Relaxed structures: Ba2TiNbO6

A uniaxial stress strained Ba2TiNbO6 along [100]. Positive strain is tensile. The atoms and the rest of the lattice relaxed, so that the only stress is the imposed one.

Ba2TiNbO6 (P4/mmm), -2% uniaxial strain along [100], relaxed in PBE (VASP):
{"group": "Pmmm", "cell": {"a": 4.004, "b": 4.106, "c": 8.209}, "sites": [["Ba", "2t", 0.5, 0.5, 0.2399], ["Nb", "1c", 0, 0, 0.5], ["O", "1b", 0.5, 0, 0], ["O", "1d", 0.5, 0, 0.5], ["O", "1e", 0, 0.5, 0], ["O", "1g", 0, 0.5, 0.5], ["O", "2q", 0, 0, 0.2511], ["Ti", "1a", 0, 0, 0]]}

Ba2TiNbO6 (P4/mmm), -1% uniaxial strain along [100], relaxed in PBE (VASP):
{"group": "Pmmm", "cell": {"a": 4.045, "b": 4.096, "c": 8.187}, "sites": [["Ba", "2t", 0.5, 0.5, 0.2399], ["Nb", "1c", 0, 0, 0.5], ["O", "1b", 0.5, 0, 0], ["O", "1d", 0.5, 0, 0.5], ["O", "1e", 0, 0.5, 0], ["O", "1g", 0, 0.5, 0.5], ["O", "2q", 0, 0, 0.251], ["Ti", "1a", 0, 0, 0]]}

Ba2TiNbO6 (P4/mmm), +1% uniaxial strain along [100], relaxed in PBE (VASP):
{"group": "Pmmm", "cell": {"a": 4.075, "b": 4.126, "c": 8.147}, "sites": [["Ba", "2t", 0.5, 0.5, 0.2399], ["Nb", "1c", 0, 0, 0.5], ["O", "1b", 0.5, 0, 0], ["O", "1d", 0.5, 0, 0.5], ["O", "1e", 0, 0.5, 0], ["O", "1g", 0, 0.5, 0.5], ["O", "2q", 0, 0, 0.2509], ["Ti", "1a", 0, 0, 0]]}

Ba2TiNbO6 (P4/mmm), +2% uniaxial strain along [100], relaxed in PBE (VASP):
{"group": "Pmmm", "cell": {"a": 4.066, "b": 4.167, "c": 8.128}, "sites": [["Ba", "2t", 0.5, 0.5, 0.2399], ["Nb", "1c", 0, 0, 0.5], ["O", "1b", 0.5, 0, 0], ["O", "1d", 0.5, 0, 0.5], ["O", "1e", 0, 0.5, 0], ["O", "1g", 0, 0.5, 0.5], ["O", "2q", 0, 0, 0.2508], ["Ti", "1a", 0, 0, 0]]}

Ba2TiNbO6 (P4/mmm), +2% uniaxial strain along [100], other dimensions held, relaxed in PBE (VASP):
{"group": "Pmmm", "cell": {"a": 4.085, "b": 4.167, "c": 8.167}, "sites": [["Ba", "2t", 0.5, 0.5, 0.2398], ["Nb", "1c", 0, 0, 0.5], ["O", "1b", 0.5, 0, 0], ["O", "1d", 0.5, 0, 0.5], ["O", "1e", 0, 0.5, 0], ["O", "1g", 0, 0.5, 0.5], ["O", "2q", 0, 0, 0.2512], ["Ti", "1a", 0, 0, 0]]}
